Relaxed structures: AgGaTe2

In AgGaTe2, one Ga atom in 8 was replaced by Be or Re. All runs used one cell of 32 atoms, in which the atoms and the lattice relaxed.

Be substituting for Ga in AgGaTe2 (I-42d), 1 in 8, relaxed in r2SCAN (VASP):
{"group": "I-4", "cell": {"a": 8.925, "c": 24.145}, "sites": [["Ag", "4e", 0, 0, 0.251], ["Ag", "4f", 0, 0.5, 0.5033], ["Ag", "8g", 0.2424, 0.2509, 0.8768], ["Be", "2a", 0, 0, 0], ["Ga", "2b", 0, 0, 0.5], ["Ga", "2c", 0, 0.5, 0.25], ["Ga", "2d", 0, 0.5, 0.75], ["Ga", "8g", 0.2445, 0.752, 0.8776], ["Te", "8g", 0.0072, 0.7574, 0.4377], ["Te", "8g", 0.0081, 0.2579, 0.187], ["Te", "8g", 0.0097, 0.7725, 0.9422], ["Te", "8g", 0.0105, 0.2598, 0.6862]]}

Be substituting for Ga in AgGaTe2 (I-42d), 1 in 8, relaxed in PBEsol (VASP):
{"group": "I-4", "cell": {"a": 8.792, "c": 24.193}, "sites": [["Ag", "4e", 0, 0, 0.2514], ["Ag", "4f", 0, 0.5, 0.5027], ["Ag", "8g", 0.2427, 0.2508, 0.8768], ["Be", "2a", 0, 0, 0], ["Ga", "2b", 0, 0, 0.5], ["Ga", "2c", 0, 0.5, 0.25], ["Ga", "2d", 0, 0.5, 0.75], ["Ga", "8g", 0.2434, 0.7525, 0.8778], ["Te", "8g", 0.0049, 0.7547, 0.4376], ["Te", "8g", 0.0053, 0.255, 0.1871], ["Te", "8g", 0.0065, 0.771, 0.9427], ["Te", "8g", 0.0081, 0.2576, 0.686]]}

Re substituting for Ga in AgGaTe2 (I-42d), 1 in 8, relaxed in r2SCAN (VASP):
{"group": "I-4", "cell": {"a": 8.968, "c": 24.315}, "sites": [["Ag", "4e", 0, 0, 0.25], ["Ag", "4f", 0, 0.5, 0.5001], ["Ag", "8g", 0.2489, 0.7502, 0.1246], ["Ga", "2b", 0, 0, 0.5], ["Ga", "2c", 0, 0.5, 0.25], ["Ga", "2d", 0, 0.5, 0.75], ["Ga", "8g", 0.246, 0.7493, 0.8749], ["Re", "2a", 0, 0, 0], ["Te", "8g", 0.0068, 0.2596, 0.6872], ["Te", "8g", 0.0072, 0.7649, 0.94], ["Te", "8g", 0.0093, 0.2589, 0.1876], ["Te", "8g", 0.0111, 0.7593, 0.4375]]}

Re substituting for Ga in AgGaTe2 (I-42d), 1 in 8, relaxed in PBEsol (VASP):
{"group": "I-4", "cell": {"a": 8.849, "c": 24.287}, "sites": [["Ag", "4e", 0, 0, 0.2499], ["Ag", "4f", 0, 0.5, 0.5004], ["Ag", "8g", 0.2485, 0.2513, 0.3751], ["Ga", "2b", 0, 0, 0.5], ["Ga", "2c", 0, 0.5, 0.25], ["Ga", "2d", 0, 0.5, 0.75], ["Ga", "8g", 0.2448, 0.7487, 0.8752], ["Re", "2a", 0, 0, 0], ["Te", "8g", 0.0028, 0.7638, 0.9402], ["Te", "8g", 0.0039, 0.2568, 0.6873], ["Te", "8g", 0.0072, 0.2562, 0.1875], ["Te", "8g", 0.0092, 0.7564, 0.4376]]}
